Monoclinic Cd2Al2SiGeO8F2 from first principles

This crystal was modelled from CaAlSiO4F (C2/c) by replacing 50% of the Si by Ge in an ordered pattern, then replacing Ca by Cd.

How was it computed?
The geometry is from HSE06 (our DFT code, 420 eV cutoff) under symmetry constraints. Values from r2SCAN (our DFT code) and the machine-learned potential SevenNet-0+D3(BJ) follow a separate relaxation.

Computing times, on virtual CPUs of a shared AMD EPYC server
Method | k-points | One run
HSE06 (our DFT code) | 3×3×3 | 88 s on 1 CPU
r2SCAN (our DFT code) | 5×5×4 | 1.8 min on 1 CPU
TPSS (VASP) | 5×5×4 | not given
MS1 (VASP) | 5×5×4 | not given
DD-PBE0 (our DFT code) | 3×3×2 | 71 s on 1 CPU
HSE06+BSE (VASP) | 5×5×4 | not given
SevenNet-0+D3(BJ) | n/a | under 1 s on 1 CPU
One run is the wall time to compute the 16-atom cell from scratch, at fixed geometry with those k-points, plus any analysis of its bands, orbitals and charges, which differs between methods. One run of DD-PBE0 (our DFT code) leaves out the run for its permittivity. Semilocal runs correct the energies, forces and stresses of HSE06 (our DFT code) for a coarse k-mesh, and a single run's time leaves them out. The time of a method with +BSE in its name includes its semilocal bands and screening, but not the run whose gap it borrows.

The HSE06 k-mesh is coarse, which can put its gap about 0.05 eV off.

Where are the atoms?
Monoclinic, C2 (No. 5), with a = 6.428 Å, b = 8.599 Å, c = 7.043 Å, β = 115.5°
O 4c (0.103, 0.204, 0.868), 4c (0.112, 0.801, 0.357), 4c (0.197, 0.432, 0.158), 4c (0.300, 0.060, 0.328)
F 2b (0, 0.066, 1/2), 2a (0, 0.932, 0)
Al 4c (0.002, 0.002, 0.755)
Ge 2b (0, 0.690, 1/2)
Si 2a (0, 0.313, 0)
Cd 2b (0, 0.340, 1/2), 2a (0, 0.661, 0)

What does the calculation predict?
Property | HSE06 | r2SCAN | SevenNet-0+D3(BJ)
Band gap (eV) | 4.45 | 3.39 | n/a
Formation energy (eV/atom) | −2.460 | −2.612 | −2.441
Volume per atom (Å³) | 10.98 | 10.92 | 11.07
Bulk modulus (GPa) | 136 | 141 | 125
Harmonic-mean electron mass (m_e) | n/a | 0.368 | n/a
Harmonic-mean hole mass (m_e) | n/a | 3.78 | n/a

In HSE06 the gap is direct. The hybrid DD-PBE0 in our DFT code disagrees on the band gap, giving 5.85 eV. Excitons were added by the Bethe-Salpeter equation (HSE06+BSE, in VASP), on PBEsol bands moved rigidly to the gap of HSE06. The equation's k-mesh and limited bands can put its refractive index 5% off, or 10% near the absorption edge. HSE06's gap is often 1 to 3 eV too narrow in a wide-gap crystal, and about 1 eV in a thin film, which puts the excitons too low by as much, and an index up to 15% too high. In HSE06+BSE, the mean refractive index at 589 nm is 1.87.

What is known of its stability?
At 0 K, PBEsol in our DFT code finds no imaginary vibration at the zone centre.